Computed properties of W2ZrN3 (Immm)

This crystal was modelled from Nb2VN3 (Immm; itself made from NbN by substitution) by replacing Nb by W, then replacing V by Zr.

VASP relaxed the cell in PBEsol, with PBE PAW potentials (N, Zr_sv, W_sv), a 520 eV cutoff, Gaussian smearing of 0.1 eV. A copy was also relaxed with the machine-learned potential SevenNet-0.

Computing times, on virtual CPUs of a shared server
Method | k-points | One run
PBEsol (VASP) | 7×7×7 | 1.9 min on 6 CPUs
SevenNet-0 | n/a | under 1 s on 1 CPU
One run is the wall time to compute the 12-atom cell from scratch, at fixed geometry with those k-points, plus any analysis of its bands, orbitals and charges, which differs between methods.

A machine-learned potential finds that this structure, once disturbed, distorts and gains at least 134 meV per atom. The density of states is a broadened average over interpolated bands, and can be 20% or more from the value at the Fermi level itself.

data_W2ZrN3
_symmetry_space_group_name_H-M 'Immm'
_symmetry_Int_Tables_number 71
_cell_length_a 3.096
_cell_length_b 4.404
_cell_length_c 9.272
_cell_angle_alpha 90
_cell_angle_beta 90
_cell_angle_gamma 90
loop_
_atom_site_label
_atom_site_fract_x
_atom_site_fract_y
_atom_site_fract_z
N1 0 0 0
N2 0 0 0.321
Zr1 0 0.5 0
W1 0.5 0 0.1609

Formation energy (eV/atom): PBEsol gives −0.649, SevenNet-0 gives −0.587
Volume per atom (Å³): PBEsol gives 10.53, SevenNet-0 gives 10.64
Density of states within 0.4 eV of E_F (states/eV per atom): PBEsol gives 0.52

It has no band gap in PBEsol, and the states at the Fermi level are mainly W d.

At 0 K, SevenNet-0 finds it unstable, with imaginary vibration at the zone centre (down to 258i cm⁻¹).